Relaxed structures: Ru3CoRh2Al6

One point defect at a time was put into Ru3CoRh2Al6: Al vacancy (14-fold site); Ru vacancy (site 1 of 2); Ru vacancy (site 2 of 2). The perfect cell has 36 atoms. Its lattice was held, and the atoms relaxed.

Ru3CoRh2Al6 (Cmmm), relaxed in PBEsol:
{"group": "Cmmm", "cell": {"a": 4.179, "b": 12.533, "c": 5.903}, "sites": [["Al", "4l", 0, 0.5, 0.2498], ["Al", "8n", 0, 0.1645, 0.2521], ["Co", "2a", 0, 0, 0], ["Rh", "4i", 0, 0.3342, 0], ["Ru", "2d", 0, 0, 0.5], ["Ru", "4j", 0, 0.3331, 0.5]]}

A neutral Al vacancy (14-fold site) in Ru3CoRh2Al6 (Cmmm), 36-atom cell, relaxed in r2SCAN:
35
Lattice="-2.9611 -2.9611 -5.91 -8.8831 -0.0003 0 0.0003 8.8831 0" pbc="T T T"
Rh -10.341 -1.485 -5.902
Rh -4.449 -1.467 -5.902
Co -10.36 4.444 -5.905
Al -5.923 2.92 -4.483
Al -2.946 2.947 -4.45
Al -8.85 -0.002 -4.434
Al -5.93 0.004 -4.437
Al -2.997 0.045 -4.399
Al -8.901 2.968 -4.432
Al -8.865 5.912 -4.415
Al -2.942 5.904 -4.417
Al -5.948 5.95 -4.43
Ru -4.446 -1.478 -2.953
Ru -10.361 4.434 -2.957
Ru -4.486 4.396 -2.955
Ru -1.479 -1.473 -2.946
Ru -7.369 1.52 -2.938
Ru -4.497 1.543 -2.924
Ru -1.475 1.481 -2.944
Ru -7.348 4.388 -2.943
Ru -7.399 7.406 -2.943
Al -8.849 -0.002 -1.488
Al -5.928 0.02 -1.458
Al -2.991 0.034 -1.498
Al -8.883 2.975 -1.472
Al -2.968 2.961 -1.466
Al -8.871 5.91 -1.486
Al -5.94 5.925 -1.48
Al -2.956 5.891 -1.507
Co -4.441 1.477 0
Rh -7.415 4.445 -0.005
Rh -4.445 4.41 -0.027
Co -1.481 4.438 -0.01
Rh -4.455 7.416 -0.007
Rh -1.465 7.392 -0.008

A neutral Al vacancy (14-fold site) in Ru3CoRh2Al6 (Cmmm), 36-atom cell, relaxed in PBEsol:
35
Lattice="-2.9548 -2.9548 -5.9026 -8.8632 -0.001 0 0.001 8.8633 0" pbc="T T T"
Rh -10.32 -1.476 -5.897
Rh -4.436 -1.467 -5.894
Co -10.337 4.432 -5.897
Al -5.908 2.911 -4.478
Al -8.83 -0.004 -4.435
Al -5.916 0.006 -4.436
Al -2.99 0.045 -4.397
Al -2.941 2.938 -4.45
Al -8.881 2.96 -4.431
Al -8.847 5.901 -4.415
Al -5.936 5.936 -4.429
Al -2.934 5.891 -4.414
Ru -10.338 4.422 -2.954
Ru -4.438 -1.475 -2.949
Ru -1.475 -1.469 -2.943
Ru -7.351 1.519 -2.931
Ru -4.488 1.539 -2.915
Ru -1.471 1.479 -2.94
Ru -7.333 4.377 -2.94
Ru -4.478 4.384 -2.949
Ru -7.381 7.39 -2.94
Al -8.829 -0.005 -1.481
Al -2.983 0.032 -1.491
Al -8.861 2.969 -1.466
Al -2.964 2.954 -1.459
Al -8.851 5.896 -1.479
Al -5.928 5.908 -1.476
Al -2.948 5.877 -1.502
Al -5.915 0.022 -1.449
Co -4.433 1.477 -0.004
Rh -7.392 4.429 -0.007
Rh -4.44 4.401 -0.03
Co -1.477 4.428 -0.011
Rh -4.441 7.395 -0.008
Rh -1.464 7.378 -0.006

A neutral Ru vacancy (site 1 of 2) in Ru3CoRh2Al6 (Cmmm), 36-atom cell, relaxed in r2SCAN:
35
Lattice="-2.9611 -2.9611 -5.91 -8.8831 -0.0003 0 0.0003 8.8831 0" pbc="T T T"
Rh -10.351 -1.493 -5.891
Co -7.424 -1.48 -5.889
Rh -10.373 1.475 -5.894
Al -8.876 -0.029 -4.398
Al -5.914 0.01 -4.436
Al -2.983 0.017 -4.41
Al -5.91 2.942 -4.397
Al -8.89 2.982 -4.42
Al -2.967 2.956 -4.431
Al -8.887 5.92 -4.418
Al -5.943 5.934 -4.415
Al -2.925 5.92 -4.396
Ru -7.412 -1.479 -2.954
Ru -4.421 -1.481 -2.958
Ru -7.416 1.467 -2.96
Ru -4.436 1.475 -2.955
Ru -1.48 1.46 -2.952
Ru -7.411 4.45 -2.955
Ru -4.428 4.455 -2.95
Ru -1.482 4.451 -2.956
Al -8.882 -0.036 -1.514
Al -5.917 0.006 -1.479
Al -2.978 0.022 -1.5
Al -5.903 2.949 -1.513
Al -8.895 2.982 -1.495
Al -2.971 2.953 -1.474
Al -8.881 5.926 -1.492
Al -5.943 5.929 -1.49
Al -2.932 5.915 -1.512
Rh -1.476 1.476 0
Rh -4.43 4.43 0
Co -1.481 4.463 -0.021
Co -7.419 7.419 0
Rh -4.436 7.412 -0.016
Rh -1.468 7.39 -0.019

A neutral Ru vacancy (site 1 of 2) in Ru3CoRh2Al6 (Cmmm), 36-atom cell, relaxed in PBEsol:
35
Lattice="-2.9548 -2.9548 -5.9026 -8.8632 -0.001 0 0.001 8.8633 0" pbc="T T T"
Rh -10.333 -1.49 -5.892
Co -7.408 -1.478 -5.881
Rh -10.348 1.467 -5.886
Al -8.864 -0.039 -4.393
Al -5.9 0.012 -4.441
Al -2.967 0.006 -4.4
Al -5.894 2.934 -4.394
Al -2.963 2.949 -4.433
Al -8.87 2.978 -4.424
Al -8.874 5.913 -4.412
Al -5.93 5.919 -4.417
Al -2.909 5.915 -4.385
Ru -7.386 -1.476 -2.952
Ru -4.425 -1.479 -2.953
Ru -7.402 1.461 -2.959
Ru -4.422 1.467 -2.951
Ru -7.397 4.442 -2.951
Ru -1.478 4.431 -2.951
Ru -1.475 1.47 -2.95
Ru -4.416 4.448 -2.944
Al -8.87 -0.045 -1.518
Al -5.904 0.008 -1.47
Al -2.961 0.012 -1.503
Al -5.889 2.94 -1.508
Al -2.966 2.945 -1.462
Al -8.873 2.975 -1.485
Al -8.867 5.919 -1.49
Al -5.932 5.915 -1.479
Al -2.916 5.909 -1.509
Rh -1.468 1.468 0
Rh -4.423 4.423 0
Co -1.477 4.454 -0.022
Co -7.404 7.404 0
Rh -4.422 7.393 -0.017
Rh -1.465 7.378 -0.011

A neutral Ru vacancy (site 2 of 2) in Ru3CoRh2Al6 (Cmmm), 36-atom cell, relaxed in r2SCAN:
{"group": "C2/m", "cell": {"a": 12.54, "b": 12.562, "c": 7.243, "beta": 125.17}, "sites": [["Al", "4i", 0.0816, 0, 0.418], ["Al", "4i", 0.083, 0.5, 0.9107], ["Al", "4i", 0.2474, 0.5, 0.7479], ["Al", "8j", 0.0808, 0.3376, 0.4181], ["Al", "8j", 0.0824, 0.1645, 0.9142], ["Al", "8j", 0.2483, 0.1643, 0.7496], ["Co", "2a", 0, 0, 0], ["Co", "4i", 0.1675, 0.5, 0.3322], ["Rh", "4g", 0, 0.3364, 0], ["Rh", "8j", 0.1686, 0.1646, 0.3345], ["Ru", "4h", 0, 0.1684, 0.5], ["Ru", "4i", 0.1673, 0, 0.8372], ["Ru", "8j", 0.1663, 0.3339, 0.8327]]}

A neutral Ru vacancy (site 2 of 2) in Ru3CoRh2Al6 (Cmmm), 36-atom cell, relaxed in PBEsol:
{"group": "C2/m", "cell": {"a": 12.523, "b": 12.533, "c": 7.232, "beta": 125.21}, "sites": [["Al", "4i", 0.0819, 0, 0.4178], ["Al", "4i", 0.0822, 0.5, 0.9086], ["Al", "4i", 0.2466, 0.5, 0.7459], ["Al", "8j", 0.0806, 0.3389, 0.4182], ["Al", "8j", 0.0818, 0.1642, 0.9144], ["Al", "8j", 0.2486, 0.1639, 0.7489], ["Co", "2a", 0, 0, 0], ["Co", "4i", 0.1675, 0.5, 0.3317], ["Rh", "4g", 0, 0.3362, 0], ["Rh", "8j", 0.1687, 0.1651, 0.3346], ["Ru", "4h", 0, 0.1689, 0.5], ["Ru", "4i", 0.1677, 0, 0.8379], ["Ru", "8j", 0.1669, 0.3332, 0.8338]]}
